Relaxed structures: ZnS

In ZnS, every S atom was replaced by O, Se or Te. Each began in the structure of ZnS, and the atoms and the lattice relaxed within its symmetry.

ZnO (P63mc), relaxed in PBE:
{"group": "P6_3mc", "cell": {"a": 3.268, "c": 26.629}, "sites": [["O", "2a", 0, 0, 0.075], ["O", "2a", 0, 0, 0.3752], ["O", "2b", "1/3", "2/3", 0.1751], ["O", "2b", "1/3", "2/3", 0.475], ["O", "2b", "1/3", "2/3", 0.7751], ["Zn", "2a", 0, 0, 0.3], ["Zn", "2a", 0, 0, 0.4998], ["Zn", "2b", "1/3", "2/3", 0.0999], ["Zn", "2b", "1/3", "2/3", 0.4], ["Zn", "2b", "1/3", "2/3", 0.6999]]}
